Relaxed structures: NaAgCl2

The amount of Cd in NaAgCl2 was varied, by putting it in place of one Na atom (site 2 of 3) in cells of 36 and 24 atoms. In each cell the atoms and the lattice relaxed.

Cd substituting for Na (site 2 of 3) in NaAgCl2 (P3m1), 11.1% Cd, spin-polarized, relaxed in r2SCAN (VASP):
{"group": "P31m", "cell": {"a": 6.891, "c": 19.127}, "sites": [["Ag", "1a", 0, 0, 0.6679], ["Ag", "2b", "1/3", "2/3", 0.6674], ["Ag", "3c", 0, 0.3281, 0.3367], ["Ag", "3c", 0, 0.3342, 0.8303], ["Cd", "1a", 0, 0, 0.1734], ["Cl", "1a", 0, 0, 0.4167], ["Cl", "1a", 0, 0, 0.9126], ["Cl", "2b", "1/3", "2/3", 0.4204], ["Cl", "2b", "1/3", "2/3", 0.9127], ["Cl", "3c", 0, 0.332, 0.5854], ["Cl", "3c", 0, 0.3422, 0.0789], ["Cl", "3c", 0, 0.6439, 0.2548], ["Cl", "3c", 0, 0.6667, 0.7491], ["Na", "2b", "1/3", "2/3", 0.1653], ["Na", "3c", 0, 0.6643, 0.5021], ["Na", "3c", 0, 0.6704, 0.9953]]}

Cd substituting for Na (site 2 of 3) in NaAgCl2 (P3m1), 11.1% Cd, spin-polarized, relaxed in PBE (GPAW):
{"group": "P31m", "cell": {"a": 7.002, "c": 19.346}, "sites": [["Ag", "1a", 0, 0, 0.6677], ["Ag", "2b", "1/3", "2/3", 0.6673], ["Ag", "3c", 0, 0.3339, 0.3371], ["Ag", "3c", 0, 0.3341, 0.8299], ["Cd", "1a", 0, 0, 0.1728], ["Cl", "1a", 0, 0, 0.4147], ["Cl", "1a", 0, 0, 0.9119], ["Cl", "2b", "1/3", "2/3", 0.42], ["Cl", "2b", "1/3", "2/3", 0.9115], ["Cl", "3c", 0, 0.3323, 0.586], ["Cl", "3c", 0, 0.3401, 0.0798], ["Cl", "3c", 0, 0.6507, 0.2549], ["Cl", "3c", 0, 0.6668, 0.7488], ["Na", "2b", "1/3", "2/3", 0.1667], ["Na", "3c", 0, 0.6663, 0.5025], ["Na", "3c", 0, 0.6693, 0.9948]]}

Cd substituting for Na (site 2 of 3) in NaAgCl2 (P3m1), 16.7% Cd, spin-polarized, relaxed in r2SCAN (VASP):
24
Lattice="3.9572 0 0 -1.9786 3.427 0 0 0 38.8414" pbc="T T T"
Cl 1.979 1.142 1.288
Cd 0 2.285 3.272
Cl 0 0 5.209
Ag 1.979 1.142 6.77
Cl 0 2.285 8.366
Na 0 0 9.967
Cl 1.979 1.142 11.559
Ag 0 2.285 13.141
Cl 0 0 14.709
Ag 1.979 1.142 16.276
Cl 0 2.285 17.859
Na 0 0 19.447
Cl 1.979 1.142 21.059
Na 0 2.285 22.67
Cl 0 0 24.264
Ag 1.979 1.142 25.845
Cl 0 2.285 27.426
Na 0 0 29.018
Cl 1.979 1.142 30.614
Ag 0 2.285 32.2
Cl 0 0 33.77
Ag 1.979 1.142 35.342
Cl 0 2.285 36.926
Na 0 0 38.522

Cd substituting for Na (site 2 of 3) in NaAgCl2 (P3m1), 16.7% Cd, spin-polarized, relaxed in PBE (GPAW):
24
Lattice="4.0285 0 0 -2.0142 3.4888 0 0 0 39.1131" pbc="T T T"
Cl 2.014 1.163 1.354
Cd 0 2.326 3.308
Cl 0 0 5.201
Ag 2.014 1.163 6.766
Cl 0 2.326 8.356
Na 0 0 9.983
Cl 2.014 1.163 11.607
Ag 0 2.326 13.187
Cl 0 0 14.769
Ag 2.014 1.163 16.351
Cl 0 2.326 17.932
Na 0 0 19.558
Cl 2.014 1.163 21.2
Na 0 2.326 22.842
Cl 0 0 24.468
Ag 2.014 1.163 26.053
Cl 0 2.326 27.635
Na 0 0 29.263
Cl 2.014 1.163 30.887
Ag 0 2.326 32.469
Cl 0 0 34.049
Ag 2.014 1.163 35.631
Cl 0 2.326 37.21
Na 0 0 38.832
